Relaxed structures: NiMoO4

In NiMoO4, one Mo atom in 4 (site 2 of 2) was replaced by Na or Co. All runs used one cell of 24 atoms, in which the atoms and the lattice relaxed.

NiMoO4 (C2/m), spin-polarized, relaxed in HSE12:
{"group": "C2/m", "cell": {"a": 9.588, "b": 8.775, "c": 7.616, "beta": 114.02}, "sites": [["Mo", "4h", 0, 0.2181, 0.5], ["Mo", "4i", 0.2185, 0, 0.8615], ["Ni", "4g", 0, 0.1864, 0], ["Ni", "4i", 0.186, 0, 0.3433], ["O", "4i", 0.1501, 0, 0.0591], ["O", "4i", 0.1526, 0, 0.5894], ["O", "8j", 0.0011, 0.1512, 0.7358], ["O", "8j", 0.1536, 0.337, 0.5782], ["O", "8j", 0.1624, 0.3467, 0.0788]]}

Na substituting for Mo (site 2 of 2) in NiMoO4 (C2/m), 1 in 4, spin-polarized, relaxed in r2SCAN:
24
Lattice="4.7525 -4.2807 0.0345 4.7525 4.2807 0.0345 -3.0358 0 7.1285" pbc="T T T"
Ni 4.869 -2.822 0.078
Ni 4.869 2.822 0.078
O 6.13 -1.407 0.551
O 6.13 1.407 0.551
O 1.16 0 0.657
Mo 6.993 0 1.092
O 3.923 -2.987 1.867
O 3.923 2.987 1.867
Ni 0.565 0 2.408
O 6.641 0 2.912
O 1.935 -1.384 3.003
O 1.935 1.384 3.003
Mo 3.18 -2.418 3.66
Mo 3.18 2.418 3.66
O -0.441 0 3.912
O 4.417 -1.362 4.212
O 4.417 1.362 4.212
Ni 5.692 0 4.768
O 2.405 -2.96 5.24
O 2.405 2.96 5.24
Na -0.471 0 6.092
O 0.726 -1.635 6.693
O 0.726 1.635 6.693
O 5.359 0 6.792

Na substituting for Mo (site 2 of 2) in NiMoO4 (C2/m), 1 in 4, spin-polarized, relaxed in PBEsol:
24
Lattice="4.8056 -4.152 0.0552 4.8056 4.152 0.0552 -3.0387 0 7.1343" pbc="T T T"
Ni 4.922 -2.66 0.092
Ni 4.922 2.66 0.092
O 6.246 -1.399 0.602
O 1.109 0 0.632
O 6.246 1.399 0.602
Mo 7.13 0 1.13
O 3.972 -2.876 1.872
O 3.972 2.876 1.872
Ni 0.57 0 2.389
O 1.961 -1.315 2.999
O 6.758 0 2.972
O 1.961 1.315 2.999
Mo 3.203 -2.341 3.681
Mo 3.203 2.341 3.681
O -0.468 0 3.892
O 4.47 -1.318 4.268
O 4.47 1.318 4.268
Ni 5.757 0 4.803
O 2.405 -2.858 5.263
O 2.405 2.858 5.263
Na -0.525 0 6.068
O 0.89 -1.375 6.778
O 5.441 0 6.806
O 0.89 1.375 6.778

Na substituting for Mo (site 2 of 2) in NiMoO4 (C2/m), 1 in 4, spin-polarized, relaxed in HSE06:
24
Lattice="4.775 -4.2774 0.0529 4.775 4.2774 0.0529 -3.0225 0 7.1272" pbc="T T T"
Ni 4.904 -2.832 0.107
Ni 4.904 2.832 0.107
O 6.173 -1.384 0.599
O 6.173 1.384 0.599
O 1.166 0 0.668
Mo 7.044 0 1.124
O 3.948 -2.98 1.891
O 3.948 2.98 1.891
Ni 0.549 0 2.415
O 6.703 0 2.938
O 1.966 -1.394 3.022
O 1.966 1.394 3.022
Mo 3.192 -2.422 3.674
Mo 3.192 2.422 3.674
O -0.445 0 3.909
O 4.417 -1.376 4.222
O 4.417 1.376 4.222
Ni 5.717 0 4.797
O 2.423 -2.947 5.244
O 2.423 2.947 5.244
Na -0.438 0 6.09
O 0.793 -1.626 6.68
O 0.793 1.626 6.68
O 5.423 0 6.849

Na substituting for Mo (site 2 of 2) in NiMoO4 (C2/m), 1 in 4, spin-polarized, relaxed in HSE12:
24
Lattice="4.771 -4.266 0.0569 4.771 4.266 0.0569 -3.0137 0 7.1005" pbc="T T T"
Ni 4.903 -2.824 0.109
Ni 4.903 2.824 0.109
O 6.172 -1.379 0.606
O 6.172 1.379 0.606
O 1.161 0 0.662
Mo 7.044 0 1.122
O 3.948 -2.969 1.888
O 3.948 2.969 1.888
Ni 0.551 0 2.409
O 6.71 0 2.937
O 1.966 -1.391 3.015
O 1.966 1.391 3.015
Mo 3.189 -2.416 3.662
Mo 3.189 2.416 3.662
O -0.44 0 3.897
O 4.411 -1.374 4.206
O 4.411 1.374 4.206
Ni 5.713 0 4.785
O 2.425 -2.935 5.232
O 2.425 2.935 5.232
Na -0.437 0 6.067
O 0.802 -1.611 6.663
O 0.802 1.611 6.663
O 5.42 0 6.831

Co substituting for Mo (site 2 of 2) in NiMoO4 (C2/m), 1 in 4, spin-polarized, relaxed in r2SCAN:
24
Lattice="4.7211 -4.2686 -0.0225 4.7211 4.2686 -0.0225 -3.098 0 6.9757" pbc="T T T"
O 5.981 -1.372 0.505
O 1.124 0 0.481
O 5.981 1.372 0.505
Mo 6.927 0 0.936
O 3.904 -2.967 1.784
O 3.904 2.967 1.784
Ni 0.669 0 2.363
O 6.696 0 2.824
O 1.946 -1.369 2.927
O 1.946 1.369 2.927
Mo 3.203 -2.415 3.502
Mo 3.203 2.415 3.502
O 4.453 -1.365 4.033
O -0.366 0 4.006
O 4.453 1.365 4.033
Ni 5.7 0 4.557
O 2.463 -2.976 5.151
O 2.463 2.976 5.151
Co -0.604 0 6.005
O 0.354 -1.342 6.415
O 0.354 1.342 6.415
O 5.095 0 6.48
Ni 1.592 -2.682 6.928
Ni 1.592 2.682 6.928

Co substituting for Mo (site 2 of 2) in NiMoO4 (C2/m), 1 in 4, spin-polarized, relaxed in PBEsol:
24
Lattice="4.6871 -4.2361 -0.0275 4.6871 4.2361 -0.0275 -3.0832 0 6.9745" pbc="T T T"
O 5.935 -1.372 0.492
O 1.11 0 0.473
O 5.935 1.372 0.492
Mo 6.891 0 0.936
O 3.87 -2.952 1.765
O 3.87 2.952 1.765
Ni 0.678 0 2.363
O 6.638 0 2.824
O 1.921 -1.355 2.911
O 1.921 1.355 2.911
Mo 3.172 -2.409 3.504
Mo 3.172 2.409 3.504
O 4.425 -1.35 4.035
O -0.382 0 4.009
O 4.425 1.35 4.035
Ni 5.65 0 4.544
O 2.41 -2.948 5.15
O 2.41 2.948 5.15
Co -0.573 0 6.011
O 0.358 -1.368 6.421
O 0.358 1.368 6.421
O 5.072 0 6.454
Ni 1.572 -2.656 6.92
Ni 1.572 2.656 6.92

Co substituting for Mo (site 2 of 2) in NiMoO4 (C2/m), 1 in 4, spin-polarized, relaxed in HSE06:
24
Lattice="4.7332 -4.2947 -0.0467 4.7332 4.2947 -0.0467 -3.1416 0 7.0246" pbc="T T T"
O 6.01 -1.349 0.487
O 6.01 1.349 0.487
O 1.118 0 0.578
Mo 6.962 0 0.892
O 3.902 -2.983 1.787
O 3.902 2.983 1.787
Ni 0.615 0 2.359
O 6.715 0 2.796
O 1.936 -1.406 2.962
O 1.936 1.406 2.962
Mo 3.197 -2.45 3.491
Mo 3.197 2.45 3.491
O -0.372 0 3.94
O 4.43 -1.399 4.008
O 4.43 1.399 4.008
Ni 5.694 0 4.547
O 2.531 -3.035 5.171
O 2.531 3.035 5.171
Co -0.731 0 6.005
O 0.267 -1.271 6.42
O 0.267 1.271 6.42
O 5.048 0 6.492
Ni 1.58 -2.703 6.968
Ni 1.58 2.703 6.968

Co substituting for Mo (site 2 of 2) in NiMoO4 (C2/m), 1 in 4, spin-polarized, relaxed in HSE12:
24
Lattice="4.7259 -4.2928 -0.0575 4.7259 4.2928 -0.0575 -3.1526 0 7.0343" pbc="T T T"
O 6.002 -1.344 0.476
O 6.002 1.344 0.476
O 1.124 0 0.6
Mo 6.953 0 0.873
O 3.888 -2.98 1.78
O 3.888 2.98 1.78
Ni 0.608 0 2.359
O 6.704 0 2.782
O 1.929 -1.414 2.966
O 1.929 1.414 2.966
Mo 3.19 -2.457 3.481
Mo 3.19 2.457 3.481
O -0.372 0 3.936
O 4.416 -1.407 3.997
O 4.416 1.407 3.997
Ni 5.674 0 4.536
O 2.527 -3.042 5.17
O 2.527 3.042 5.17
Co -0.787 0 5.981
O 0.238 -1.275 6.415
O 0.238 1.275 6.415
O 5.02 0 6.486
Ni 1.567 -2.707 6.972
Ni 1.567 2.707 6.972
